Computed properties of CsAgSi2 (P42/mmc)

CsAgSi2 was modelled from CsAgC2 (P42/mmc) by replacing C by Si.

The geometry is from r2SCAN (our DFT code, 500 eV cutoff) under symmetry constraints. Single-point runs followed with the hybrid HSE06 (our DFT code).

Computing times, on virtual CPUs of a shared AMD EPYC server
Method | k-points | One run
r2SCAN (our DFT code) | 5×5×3 | 54 s on 1 CPU
r2SCAN+D3(BJ) (our DFT code) | 5×5×3 | 36 s on 1 CPU
HSE06 (our DFT code) | 3×3×2 | 62 s on 1 CPU
Hartree-Fock (our DFT code) | 3×3×2 | 2.2 min on 1 CPU
One run is the wall time to compute the 8-atom cell from scratch, at fixed geometry with those k-points, plus any analysis of its bands, orbitals and charges, which differs between methods.

The cell's proportions changed by 35% as it relaxed. A machine-learned potential finds that this structure, once disturbed, distorts and gains at least 254 meV per atom.

The crystal is tetragonal (P42/mmc). Its primitive cell in JSON:
{"lattice_angstrom": [[6.7789, 0.0, 0.0], [0.0, 6.7789, 0.0], [0.0, 0.0, 8.5138]], "species": ["Si", "Si", "Si", "Si", "Ag", "Ag", "Cs", "Cs"], "fractional": [[0.1525, 0.5, 0.5], [0.8475, 0.5, 0.5], [0.5, 0.1525, 0.0], [0.5, 0.8475, 0.0], [0.5, 0.5, 0.0], [0.5, 0.5, 0.5], [0.0, 0.0, 0.25], [0.0, 0.0, 0.75]]}

Property | Method and value
Band gap (eV) | r2SCAN gives 0.88, HSE06 gives 1.23
Formation energy (eV/atom) | r2SCAN gives 0.500
Volume per atom (Å³) | r2SCAN gives 48.90
Harmonic-mean electron mass (m_e) | r2SCAN gives 0.290

In r2SCAN the gap is direct; the valence edge is mainly Si p. Hartree-Fock typically makes a semiconductor's gap 5.9 eV too wide. Hartree-Fock in our DFT code disagrees on the band gap, giving 5.42 eV. VdW-DF2 in the program VASP disagrees on the formation energy, giving 0.319 eV/atom. Local-orbital PBEsol+D3(BJ) in the program SIESTA has no result, as it relaxes the crystal to another structure. The machine-learned potential MACE-MPA-0 has no result, as it relaxes the crystal to another structure.

At 0 K, r2SCAN finds it unstable, with imaginary vibration at the zone centre (down to 30i cm⁻¹). In r2SCAN it is unstable against its elements.